Relaxed structures: Zr2CN

A uniaxial stress strained Zr2CN along [010]. Positive strain is tensile. Indices refer to the conventional cell of the ordered crystal (C2/m). On the hexagonal axes of the simpler crystal in which C and N aren't told apart, [010] is of the type <11-20>. The atoms and the rest of the lattice relaxed, so that the only stress is the imposed one.

Zr2CN (C2/m), relaxed in LDA (VASP):
{"group": "C2/m", "cell": {"a": 12.2, "b": 3.207, "c": 7.767, "beta": 107.38}, "sites": [["C", "2a", 0, 0, 0], ["C", "4i", 0.163, 0, 0.827], ["N", "2d", 0, 0.5, 0.5], ["N", "4i", 0.1658, 0.5, 0.3358], ["Zr", "4i", 0.0317, 0, 0.3077], ["Zr", "4i", 0.1401, 0.5, 0.0294], ["Zr", "4i", 0.191, 0.5, 0.6392]]}

Zr2CN (C2/m), -0.8% uniaxial strain along [010], relaxed in LDA (VASP):
{"group": "C2/m", "cell": {"a": 12.221, "b": 3.181, "c": 7.782, "beta": 107.36}, "sites": [["C", "2a", 0, 0, 0], ["C", "4i", 0.1632, 0, 0.827], ["N", "2d", 0, 0.5, 0.5], ["N", "4i", 0.1658, 0.5, 0.3358], ["Zr", "4i", 0.0315, 0, 0.3075], ["Zr", "4i", 0.1401, 0.5, 0.0293], ["Zr", "4i", 0.1912, 0.5, 0.6392]]}

Zr2CN (C2/m), -1.6% uniaxial strain along [010], relaxed in LDA (VASP):
{"group": "C2/m", "cell": {"a": 12.242, "b": 3.156, "c": 7.797, "beta": 107.34}, "sites": [["C", "2a", 0, 0, 0], ["C", "4i", 0.1633, 0, 0.8271], ["N", "2d", 0, 0.5, 0.5], ["N", "4i", 0.1658, 0.5, 0.3359], ["Zr", "4i", 0.0313, 0, 0.3074], ["Zr", "4i", 0.1401, 0.5, 0.0292], ["Zr", "4i", 0.1913, 0.5, 0.6391]]}

Zr2CN (C2/m), -2.4% uniaxial strain along [010], relaxed in LDA (VASP):
{"group": "C2/m", "cell": {"a": 12.263, "b": 3.13, "c": 7.812, "beta": 107.33}, "sites": [["C", "2a", 0, 0, 0], ["C", "4i", 0.1634, 0, 0.8271], ["N", "2d", 0, 0.5, 0.5], ["N", "4i", 0.1658, 0.5, 0.336], ["Zr", "4i", 0.0311, 0, 0.3073], ["Zr", "4i", 0.1401, 0.5, 0.0292], ["Zr", "4i", 0.1914, 0.5, 0.6391]]}

Zr2CN (C2/m), -2.4% uniaxial strain along [010], other dimensions held, relaxed in LDA (VASP):
{"group": "C2/m", "cell": {"a": 12.2, "b": 3.13, "c": 7.767, "beta": 107.38}, "sites": [["C", "2a", 0, 0, 0], ["C", "4i", 0.1633, 0, 0.8272], ["N", "2d", 0, 0.5, 0.5], ["N", "4i", 0.1659, 0.5, 0.3359], ["Zr", "4i", 0.0311, 0, 0.3073], ["Zr", "4i", 0.1402, 0.5, 0.0294], ["Zr", "4i", 0.1915, 0.5, 0.6389]]}
